Relaxed structures: CrFeO3

In CrFeO3, one Cr atom in 8 was replaced by Ti, Ni or Pt. All runs used one cell of 40 atoms, in which the atoms and the lattice relaxed.

CrFeO3 (R-3), spin-polarized, relaxed in PBEsol (VASP):
{"group": "R-3", "cell": {"a": 4.956, "c": 13.534}, "sites": [["Cr", "6c", 0, 0, 0.3438], ["Fe", "6c", 0, 0, 0.1399], ["O", "18f", 0.0124, 0.695, 0.2545]]}

Ti substituting for Cr in CrFeO3 (R-3), 1 in 8, spin-polarized, relaxed in PBEsol (VASP):
{"group": "R3", "cell": {"a": 9.913, "c": 13.617}, "sites": [["Cr", "3a", 0, 0, 0.3438], ["Cr", "9b", 0.0007, 0.5008, 0.3444], ["Cr", "9b", 0.1665, 0.8332, 0.9899], ["Fe", "3a", 0, 0, 0.1427], ["Fe", "3a", 0, 0, 0.8624], ["Fe", "9b", 0.0072, 0.5072, 0.8567], ["Fe", "9b", 0.1662, 0.3333, 0.4738], ["O", "9b", 0.0061, 0.3468, 0.7451], ["O", "9b", 0.007, 0.8474, 0.7478], ["O", "9b", 0.0072, 0.8264, 0.0794], ["O", "9b", 0.014, 0.6753, 0.5887], ["O", "9b", 0.0141, 0.1763, 0.585], ["O", "9b", 0.1595, 0.0072, 0.2549], ["O", "9b", 0.1607, 0.4861, 0.589], ["O", "9b", 0.1728, 0.6805, 0.0788], ["Ti", "3a", 0, 0, 0.6507]]}

Ni substituting for Cr in CrFeO3 (R-3), 1 in 8, spin-polarized, relaxed in PBEsol (VASP):
{"group": "R3", "cell": {"a": 9.881, "c": 13.576}, "sites": [["Cr", "3a", 0, 0, 0.3435], ["Cr", "9b", 0.0012, 0.4996, 0.6558], ["Cr", "9b", 0.0039, 0.5033, 0.3436], ["Fe", "3a", 0, 0, 0.139], ["Fe", "3a", 0, 0, 0.8576], ["Fe", "9b", 0.0017, 0.5005, 0.1402], ["Fe", "9b", 0.1664, 0.3357, 0.1935], ["Ni", "3a", 0, 0, 0.6572], ["O", "9b", 0.006, 0.8444, 0.749], ["O", "9b", 0.0067, 0.3258, 0.0782], ["O", "9b", 0.0081, 0.827, 0.0785], ["O", "9b", 0.0112, 0.673, 0.5893], ["O", "9b", 0.0171, 0.1795, 0.5856], ["O", "9b", 0.1586, 0.0067, 0.2539], ["O", "9b", 0.1614, 0.4861, 0.5879], ["O", "9b", 0.174, 0.6825, 0.0787]]}

Pt substituting for Cr in CrFeO3 (R-3), 1 in 8, spin-polarized, relaxed in PBEsol (VASP):
{"group": "R3", "cell": {"a": 9.964, "c": 13.613}, "sites": [["Cr", "3a", 0, 0, 0.3432], ["Cr", "9b", 0.1666, 0.832, 0.9897], ["Cr", "9b", 0.1684, 0.3375, 0.6766], ["Fe", "3a", 0, 0, 0.1406], ["Fe", "3a", 0, 0, 0.866], ["Fe", "9b", 0.0059, 0.4995, 0.14], ["Fe", "9b", 0.0066, 0.5067, 0.8582], ["O", "9b", 0.0061, 0.8414, 0.7484], ["O", "9b", 0.0073, 0.3482, 0.7443], ["O", "9b", 0.0087, 0.8279, 0.0791], ["O", "9b", 0.0141, 0.1822, 0.5844], ["O", "9b", 0.0147, 0.6748, 0.5881], ["O", "9b", 0.1587, 0.0072, 0.2547], ["O", "9b", 0.1603, 0.4871, 0.5887], ["O", "9b", 0.1739, 0.6818, 0.0784], ["Pt", "3a", 0, 0, 0.6584]]}
